Relaxed structures: HfTa4C5

Films of HfTa4C5 with (100) faces were cut to different thicknesses. Each has the bulk's composition, and bare surfaces. Indices refer to the conventional cell of the ordered crystal (C2/m). On the cubic axes of the simpler crystal in which Hf and Ta aren't told apart, (100) is of the type {211}. The in-plane lattice was held at the bulk's, and all atoms relaxed.

The (100) surface of HfTa4C5 (C2/m), 4.6 Å film, relaxed in PBEsol:
10
Lattice="3.1584 0 0 0 7.7429 0 0 0 16.6692" pbc="T T F"
C 0 3.772 6.588
Ta 0 0.054 6.777
Ta 1.579 2.712 7.23
C 1.579 6.612 7.473
C 0 1.291 8.335
Hf 0 5.163 8.335
C 1.579 3.713 9.196
Ta 1.579 7.614 9.439
Ta 0 2.529 9.892
C 0 6.554 10.081

The (100) surface of HfTa4C5 (C2/m), 9.1 Å film, relaxed in PBEsol:
20
Lattice="3.1584 0 0 0 7.7429 0 0 0 21.2277" pbc="T T F"
C 0 3.69 6.644
Ta 0 0.131 6.76
C 1.579 6.639 7.343
Ta 1.579 2.715 7.443
Hf 0 5.2 8.217
C 0 1.291 8.398
C 1.579 3.848 9.247
Ta 1.579 0.01 9.319
C 0 6.433 10.145
Ta 0 2.571 10.197
Ta 1.579 5.174 11.031
C 1.579 1.313 11.083
Ta 0 7.735 11.909
C 0 3.897 11.981
C 1.579 6.455 12.83
Hf 1.579 2.545 13.011
Ta 0 5.03 13.785
C 0 1.106 13.885
Ta 1.579 7.615 14.468
C 1.579 4.056 14.584

The (100) surface of HfTa4C5 (C2/m), 13.7 Å film, relaxed in PBEsol:
30
Lattice="3.1584 0 0 0 7.7429 0 0 0 25.7862" pbc="T T F"
C 0 3.678 6.633
Ta 0 0.11 6.761
C 1.579 6.623 7.333
Ta 1.579 2.704 7.431
Hf 0 5.187 8.215
C 0 1.272 8.391
C 1.579 3.85 9.237
Ta 1.579 7.741 9.337
Ta 0 2.559 10.15
C 0 6.449 10.167
Ta 1.579 5.173 11.005
C 1.579 1.282 11.073
C 0 3.918 11.947
Ta 0 7.74 12.007
Hf 1.579 2.583 12.893
C 1.579 6.454 12.893
C 0 1.247 13.839
Ta 0 5.169 13.779
C 1.579 3.884 14.713
Ta 1.579 7.735 14.781
Ta 0 2.606 15.636
C 0 6.459 15.62
Ta 1.579 5.167 16.449
C 1.579 1.315 16.549
C 0 3.893 17.395
Hf 0 7.722 17.572
Ta 1.579 2.462 18.355
C 1.579 6.285 18.454
Ta 0 5.055 19.025
C 0 1.487 19.153

The (100) surface of HfTa4C5 (C2/m), 18.2 Å film, relaxed in PBEsol:
40
Lattice="3.1584 0 0 0 7.7429 0 0 0 30.3446" pbc="T T F"
C 0 3.686 6.632
Ta 0 0.116 6.749
C 1.579 6.632 7.337
Ta 1.579 2.705 7.424
Hf 0 5.187 8.209
C 0 1.273 8.386
C 1.579 3.856 9.235
Ta 1.579 7.739 9.332
Ta 0 2.565 10.142
C 0 6.453 10.163
Ta 1.579 5.18 11.018
C 1.579 1.282 11.066
C 0 3.915 11.941
Ta 0 0 12.012
Hf 1.579 2.591 12.888
C 1.579 6.44 12.885
C 0 1.263 13.834
Ta 0 5.168 13.805
C 1.579 3.899 14.727
Ta 1.579 7.724 14.728
Ta 0 2.604 15.616
C 0 6.429 15.618
C 1.579 1.322 16.511
Ta 1.579 5.16 16.54
C 0 3.888 17.459
Hf 0 7.737 17.457
Ta 1.579 2.585 18.332
C 1.579 6.413 18.404
C 0 1.304 19.279
Ta 0 5.148 19.327
Ta 1.579 0.02 20.202
C 1.579 3.875 20.182
Ta 0 2.589 21.013
C 0 6.472 21.11
C 1.579 1.312 21.959
Hf 1.579 5.141 22.135
Ta 0 7.623 22.921
C 0 3.696 23.008
Ta 1.579 2.47 23.596
C 1.579 6.642 23.713
